Crystal record: Al5P2Sb3 (Imm2)

This crystal was modelled from In5P2Sb3 (Imm2; itself made from InSb by substitution) by replacing In by Al.

Method
The geometry is from r2SCAN (our DFT code, 500 eV cutoff) under symmetry constraints. Single-point runs followed with the hybrid HSE06 (our DFT code).

Computing times, on virtual CPUs of a shared AMD EPYC server
Method | k-points | One run
r2SCAN (our DFT code) | 7×7×7 | 3 min on 1 CPU
mTASK (VASP) | 7×7×7 | not given
HSE06 (our DFT code) | 4×4×4 | 82 s on 2 CPUs
HISS+SOC (our DFT code) | 4×4×4 | 4.9 min on 8 CPUs
One run is the wall time to compute the 10-atom cell from scratch, at fixed geometry with those k-points, plus any analysis of its bands, orbitals and charges, which differs between methods.

Spin-orbit coupling is left out of the properties listed below, though the crystal holds Sb. The formation energy's elemental references include orthorhombic P. For the thermal conductivity, force constants were fitted to randomly displaced supercells, with k-meshes of their own, for the phonons' Boltzmann equation with three-phonon, four-phonon and isotope scattering. The crystal is perfect, ordered and at its 0 K volume, and conduction and scattering by electrons are left out. With r2SCAN or PBEsol, half of about 90 measured crystals came within a fifth and nine in ten within a factor of 2, not counting the softest and most anharmonic, for which no value is given. A random alloy can conduct several times less than an ordered one, and tens of times less if its masses differ widely. A learned potential lacks long-range dipole forces, and is typically 10 to 25% from DFT.

Structure
Orthorhombic, Imm2 (No. 44), with a = 4.162 Å, b = 20.803 Å, c = 5.892 Å
P 4d (0, 0.4045, 0.252)
Al 4d (0, 0.1000, 0.970), 4d (0, 0.3110, 0.019), 2b (0, 1/2, 0.024)
Sb 4d (0, 0.2001, 0.248), 2a (0, 0, 0.249)

Properties
Band gap (eV): r2SCAN gives 1.02, HSE06 gives 1.32
Formation energy (eV/atom): r2SCAN gives −0.410
Volume per atom (Å³): r2SCAN gives 25.51
Mean lattice thermal conductivity at 300 K (W/(m K)): r2SCAN gives 30.8

In r2SCAN the gap is direct; the valence edge is mainly Sb p; the conduction edge is mainly Al p. mTASK in the program VASP disagrees on the band gap, giving 1.73 eV. PBEsol in our DFT code disagrees on the formation energy, giving −0.262 eV/atom.

Stability
At 0 K, r2SCAN finds no imaginary vibration at the zone centre.